Relaxed structures: Ca3Ga2O6

In Ca3Ga2O6 at 6 GPa, every Ga atom was replaced by Al, Sc or In. Each began in the structure of Ca3Ga2O6, and the atoms and the lattice relaxed at 6 GPa within its symmetry.

Ca3Ga2O6 (I4/mmm), at 6 GPa, relaxed in r2SCAN+SOC (our DFT code):
{"group": "I4/mmm", "cell": {"a": 3.722, "c": 18.66}, "sites": [["Ca", "2a", 0, 0, 0], ["Ca", "4e", 0, 0, 0.1817], ["Ga", "4e", 0, 0, 0.3983], ["O", "4e", 0, 0, 0.2996], ["O", "8g", 0, 0.5, 0.0812]]}

Ca3Al2O6 (I4/mmm), at 6 GPa, relaxed in r2SCAN (our DFT code):
{"group": "I4/mmm", "cell": {"a": 3.613, "c": 18.62}, "sites": [["Al", "4e", 0, 0, 0.398], ["Ca", "2a", 0, 0, 0], ["Ca", "4e", 0, 0, 0.1827], ["O", "4e", 0, 0, 0.3028], ["O", "8g", 0, 0.5, 0.0828]]}

Ca3Al2O6 (I4/mmm), at 6 GPa, relaxed in PBEsol (our DFT code):
{"group": "I4/mmm", "cell": {"a": 3.611, "c": 18.511}, "sites": [["Al", "4e", 0, 0, 0.3982], ["Ca", "2a", 0, 0, 0], ["Ca", "4e", 0, 0, 0.1827], ["O", "4e", 0, 0, 0.3022], ["O", "8g", 0, 0.5, 0.0825]]}

Ca3Al2O6 (I4/mmm), at 6 GPa, relaxed in r2SCAN+SOC (our DFT code):
{"group": "I4/mmm", "cell": {"a": 3.613, "c": 18.619}, "sites": [["Al", "4e", 0, 0, 0.398], ["Ca", "2a", 0, 0, 0], ["Ca", "4e", 0, 0, 0.1827], ["O", "4e", 0, 0, 0.3028], ["O", "8g", 0, 0.5, 0.0828]]}

Ca3Al2O6 (I4/mmm), at 6 GPa, relaxed in LDA (CP2K):
{"group": "I4/mmm", "cell": {"a": 3.577, "c": 18.363}, "sites": [["Al", "4e", 0, 0, 0.3983], ["Ca", "2a", 0, 0, 0], ["Ca", "4e", 0, 0, 0.1825], ["O", "4e", 0, 0, 0.3026], ["O", "8g", 0, 0.5, 0.0827]]}

Ca3Sc2O6 (I4/mmm), at 6 GPa, relaxed in r2SCAN (our DFT code):
{"group": "I4/mmm", "cell": {"a": 3.932, "c": 18.619}, "sites": [["Ca", "2a", 0, 0, 0], ["Ca", "4e", 0, 0, 0.1806], ["O", "4e", 0, 0, 0.2965], ["O", "8g", 0, 0.5, 0.0793], ["Sc", "4e", 0, 0, 0.3999]]}

Ca3Sc2O6 (I4/mmm), at 6 GPa, relaxed in PBEsol (our DFT code):
{"group": "I4/mmm", "cell": {"a": 3.914, "c": 18.498}, "sites": [["Ca", "2a", 0, 0, 0], ["Ca", "4e", 0, 0, 0.1804], ["O", "4e", 0, 0, 0.2962], ["O", "8g", 0, 0.5, 0.079], ["Sc", "4e", 0, 0, 0.4]]}

Ca3Sc2O6 (I4/mmm), at 6 GPa, relaxed in r2SCAN+SOC (our DFT code):
{"group": "I4/mmm", "cell": {"a": 3.932, "c": 18.618}, "sites": [["Ca", "2a", 0, 0, 0], ["Ca", "4e", 0, 0, 0.1806], ["O", "4e", 0, 0, 0.2965], ["O", "8g", 0, 0.5, 0.0793], ["Sc", "4e", 0, 0, 0.3999]]}

Ca3Sc2O6 (I4/mmm), at 6 GPa, relaxed in LDA (CP2K):
{"group": "I4/mmm", "cell": {"a": 3.88, "c": 18.382}, "sites": [["Ca", "2a", 0, 0, 0], ["Ca", "4e", 0, 0, 0.1801], ["O", "4e", 0, 0, 0.2965], ["O", "8g", 0, 0.5, 0.079], ["Sc", "4e", 0, 0, 0.4002]]}

Ca3In2O6 (I4/mmm), at 6 GPa, relaxed in r2SCAN (our DFT code):
{"group": "I4/mmm", "cell": {"a": 4.005, "c": 18.938}, "sites": [["Ca", "2a", 0, 0, 0], ["Ca", "4e", 0, 0, 0.1826], ["In", "4e", 0, 0, 0.4015], ["O", "4e", 0, 0, 0.2942], ["O", "8g", 0, 0.5, 0.0772]]}

Ca3In2O6 (I4/mmm), at 6 GPa, relaxed in r2SCAN+SOC (our DFT code):
{"group": "I4/mmm", "cell": {"a": 4.005, "c": 18.937}, "sites": [["Ca", "2a", 0, 0, 0], ["Ca", "4e", 0, 0, 0.1826], ["In", "4e", 0, 0, 0.4015], ["O", "4e", 0, 0, 0.2942], ["O", "8g", 0, 0.5, 0.0773]]}

Ca3In2O6 (I4/mmm), at 6 GPa, relaxed in LDA (CP2K):
{"group": "I4/mmm", "cell": {"a": 3.978, "c": 18.739}, "sites": [["Ca", "2a", 0, 0, 0], ["Ca", "4e", 0, 0, 0.1818], ["In", "4e", 0, 0, 0.4014], ["O", "4e", 0, 0, 0.2935], ["O", "8g", 0, 0.5, 0.0766]]}
